Relaxed structures: HgHfO3

Superlattices of HgHfO3 and ZnHfO3 were built with (0001) interfaces. Each has n planes of Hg and then n of Zn, and n was varied. Indices refer to the conventional cell of the ordered crystal (R-3c). Each stands free: its atoms and lattice relaxed, so the two kinds of layer share one in-plane lattice. The two pure crystals are given unstrained, in the same structure.

HgHfO3 (R-3c), relaxed in PBEsol (Quantum ESPRESSO):
{"group": "R-3c", "cell": {"a": 5.575, "c": 14.416}, "sites": [["Hf", "6b", 0, 0, 0], ["Hg", "6a", 0, 0, 0.25], ["O", "18e", 0, 0.397, 0.75]]}
